Relaxed structures: Tl6AsSbO6

Hydrostatic pressure was applied to Tl6AsSbO6. The atoms and the lattice relaxed at each pressure.

Tl6AsSbO6 (Cm), at 1 GPa, relaxed in PBE (VASP):
{"group": "Cm", "cell": {"a": 7.565, "b": 8.841, "c": 9.409, "beta": 98.77}, "sites": [["As", "2a", 0.0434, 0.5, 0.5057], ["O", "2a", 0.4386, 0, 0.3174], ["O", "2a", 0.4425, 0.5, 0.805], ["O", "4b", 0.1929, 0.3415, 0.5079], ["O", "4b", 0.2224, 0.1691, 0.0099], ["Sb", "2a", 0.0514, 0, 0.0117], ["Tl", "2a", 0.0113, 0, 0.5414], ["Tl", "2a", 0.0255, 0.5, 0.045], ["Tl", "4b", 0.3361, 0.2273, 0.7539], ["Tl", "4b", 0.3425, 0.2706, 0.2649]]}

Tl6AsSbO6 (Cm), at 2 GPa, relaxed in PBE (VASP):
{"group": "Cm", "cell": {"a": 6.726, "b": 8.684, "c": 10.157, "beta": 101.12}, "sites": [["As", "2a", 0.0135, 0.5, 0.4841], ["O", "2a", 0.3679, 0.5, 0.8035], ["O", "2a", 0.3685, 0, 0.313], ["O", "4b", 0.1812, 0.339, 0.4741], ["O", "4b", 0.2082, 0.1716, 0.9725], ["Sb", "2a", 0.0193, 0, 0.9922], ["Tl", "2a", 0.0097, 0, 0.5846], ["Tl", "2a", 0.0233, 0.5, 0.0853], ["Tl", "4b", 0.3983, 0.2961, 0.2898], ["Tl", "4b", 0.4114, 0.1993, 0.782]]}

Tl6AsSbO6 (Cm), at 3 GPa, relaxed in PBE (VASP):
{"group": "Cm", "cell": {"a": 6.633, "b": 8.572, "c": 10.082, "beta": 101.3}, "sites": [["As", "2a", 0.0107, 0.5, 0.4862], ["O", "2a", 0.3624, 0.5, 0.8027], ["O", "2a", 0.3627, 0, 0.3138], ["O", "4b", 0.1809, 0.3371, 0.4757], ["O", "4b", 0.2072, 0.1735, 0.9735], ["Sb", "2a", 0.0151, 0, 0.9933], ["Tl", "2a", 0.0137, 0, 0.5838], ["Tl", "2a", 0.0243, 0.5, 0.0845], ["Tl", "4b", 0.4008, 0.2977, 0.2882], ["Tl", "4b", 0.4169, 0.1975, 0.7801]]}
